Relaxed structures: Hf3TiO8

In Hf3TiO8, every Ti atom was replaced by Ge, Zr, Sn or W. Each began in the structure of Hf3TiO8, and the atoms and the lattice relaxed within its symmetry.

Hf3GeO8 (P-4m2), unstable to distortion according to a learned potential, relaxed in r2SCAN (VASP):
{"group": "P-4m2", "cell": {"a": 3.498, "c": 10.539}, "sites": [["Ge", "1a", 0, 0, 0], ["Hf", "1d", 0, 0, 0.5], ["Hf", "2f", 0.5, 0.5, 0.2493], ["O", "2g", 0, 0.5, 0.0818], ["O", "2g", 0, 0.5, 0.3431], ["O", "2g", 0, 0.5, 0.5945], ["O", "2g", 0, 0.5, 0.8423]]}

Hf3WO8 (P-4m2), relaxed in r2SCAN (VASP):
{"group": "P-4m2", "cell": {"a": 3.556, "c": 10.132}, "sites": [["Hf", "1d", 0, 0, 0.5], ["Hf", "2f", 0.5, 0.5, 0.2462], ["O", "2g", 0, 0.5, 0.0978], ["O", "2g", 0, 0.5, 0.3491], ["O", "2g", 0, 0.5, 0.6029], ["O", "2g", 0, 0.5, 0.8585], ["W", "1a", 0, 0, 0]]}

Hf3WO8 (P-4m2), relaxed in PBEsol (VASP):
{"group": "P-4m2", "cell": {"a": 3.546, "c": 9.996}, "sites": [["Hf", "1d", 0, 0, 0.5], ["Hf", "2f", 0.5, 0.5, 0.2459], ["O", "2g", 0, 0.5, 0.1028], ["O", "2g", 0, 0.5, 0.3544], ["O", "2g", 0, 0.5, 0.6087], ["O", "2g", 0, 0.5, 0.8655], ["W", "1a", 0, 0, 0]]}

Hf3ZrO8 (P-4m2), held on the lattice of Hf3TiO8, relaxed in r2SCAN (VASP):
{"group": "P-4m2", "cell": {"a": 3.521, "c": 10.328}, "sites": [["Hf", "1d", 0, 0, 0.5], ["Hf", "2f", 0.5, 0.5, 0.251], ["O", "2g", 0, 0.5, 0.103], ["O", "2g", 0, 0.5, 0.3515], ["O", "2g", 0, 0.5, 0.6005], ["O", "2g", 0, 0.5, 0.8494], ["Zr", "1a", 0, 0, 0]]}

Hf3ZrO8 (P-4m2), held on the lattice of Hf3TiO8, relaxed in PBEsol (VASP):
{"group": "P-4m2", "cell": {"a": 3.512, "c": 10.239}, "sites": [["Hf", "1d", 0, 0, 0.5], ["Hf", "2f", 0.5, 0.5, 0.2508], ["O", "2g", 0, 0.5, 0.1054], ["O", "2g", 0, 0.5, 0.3542], ["O", "2g", 0, 0.5, 0.6033], ["O", "2g", 0, 0.5, 0.8523], ["Zr", "1a", 0, 0, 0]]}
